AgW3 (Fm-3m)

AgW3 was derived from Ti (Im-3m) by replacing Ti by W, then replacing 25% of the W by Ag in an ordered pattern.

Method
PBEsol: plane-wave DFT (VASP), gave the structure
SevenNet-0: machine-learned potential, relaxed for itself
revPBE: plane-wave DFT (GPAW), relaxed for itself

Computing times, on virtual CPUs of a shared server
Method | k-points | One run
PBEsol (VASP) | 10×10×10 | not given
revPBE (GPAW) | 10×10×10 | 42 s on 2 CPUs
r2SCAN (GPAW) | 10×10×10 | 1.9 min on 2 CPUs
SevenNet-0 | n/a | under 1 s on 1 CPU
One run is the wall time to compute the 4-atom cell from scratch, at fixed geometry with those k-points, plus any analysis of its bands, orbitals and charges, which differs between methods.

A machine-learned potential finds that this structure, once disturbed, distorts and gains at least 113 meV per atom. The density of states is a broadened average over interpolated bands, and can be 20% or more from the value at the Fermi level itself.

Properties
Formation energy (eV/atom): PBEsol gives 0.669, SevenNet-0 gives 0.501, revPBE gives 0.690
Volume per atom (Å³): PBEsol gives 15.94, SevenNet-0 gives 16.49, revPBE gives 16.61
Density of states within 0.4 eV of E_F (states/eV per atom): PBEsol gives 0.99, revPBE gives 1.02

It has no band gap in PBEsol, and the states at the Fermi level are mainly W d.

Stability
At 0 K, PBEsol finds it unstable against strain. In PBEsol it is unstable against its elements.

Structure
Cubic, Fm-3m (No. 225), with a = 6.341 Å
Ag 4a (0, 0, 0)
W 8c (1/4, 1/4, 1/4), 4b (0, 0, 1/2)